CaMg2PAs (P3m1)

The starting structure is a calculated one from the Open Quantum Materials Database.

Method
The geometry is from r2SCAN (VASP, 520 eV cutoff) under symmetry constraints. Values from the hybrid HSE06 (VASP) follow a separate relaxation.

Computing times, on virtual CPUs of a shared Intel Xeon server
Method | k-points | One run
r2SCAN (VASP) | 7×7×4 | not given
GLLB-SC (GPAW) | 7×7×4 | 65 s on 2 CPUs
DD-r2SCANH (VASP) | 4×4×2 | not given
HSE06 (VASP) | 4×4×2 | not given
One run is the wall time to compute the 5-atom cell from scratch, at fixed geometry with those k-points, plus any analysis of its bands, orbitals and charges, which differs between methods. One run of DD-r2SCANH (VASP) leaves out the run for its permittivity. Semilocal runs correct the energies, forces and stresses of HSE06 (VASP) for a coarse k-mesh, and a single run's time leaves them out.

The formation energy's elemental references include orthorhombic P. For the thermal conductivity, force constants were fitted to randomly displaced supercells, with k-meshes of their own, for the phonons' Boltzmann equation with three-phonon, four-phonon and isotope scattering. The crystal is perfect, ordered and at its 0 K volume, and conduction and scattering by electrons are left out. With r2SCAN or PBEsol, half of about 90 measured crystals came within a fifth and nine in ten within a factor of 2, not counting the softest and most anharmonic, for which no value is given. Where no program gave Born charges under r2SCAN, PBEsol's were used, which in eleven tests changed a value by up to 4%. A random alloy can conduct several times less than an ordered one, and tens of times less if its masses differ widely. A learned potential lacks long-range dipole forces, and is typically 10 to 25% from DFT. The HSE06 k-mesh is coarse, which can put its gap about 0.05 eV off.

Structure
data_CaMg2PAs
_symmetry_space_group_name_H-M 'P3m1'
_symmetry_Int_Tables_number 156
_cell_length_a 4.286
_cell_length_b 4.286
_cell_length_c 7.037
_cell_angle_alpha 90
_cell_angle_beta 90
_cell_angle_gamma 120
loop_
_atom_site_label
_atom_site_fract_x
_atom_site_fract_y
_atom_site_fract_z
Mg1 0.3333 0.6667 0.3566
Mg2 0.6667 0.3333 0.6246
P1 0.6667 0.3333 0.2505
Ca1 0 0 0.9991
As1 0.3333 0.6667 0.7448

Properties
Method | Band gap (eV) | Formation energy (eV/atom) | Volume per atom (Å³) | Mean lattice thermal conductivity at 300 K (W/(m K))
r2SCAN | 1.73 | −1.138 | 22.40 | 6.21
HSE06 | 2.02 | −1.074 | 22.39 | n/a

In r2SCAN the gap is indirect; the valence edge is mainly As p and P p. GLLB-SC in the program GPAW disagrees on the band gap, giving 2.78 eV. PBEsol in the program VASP disagrees on the band gap, giving 1.21 eV.

Stability
At 0 K, r2SCAN finds no imaginary vibration at the zone centre.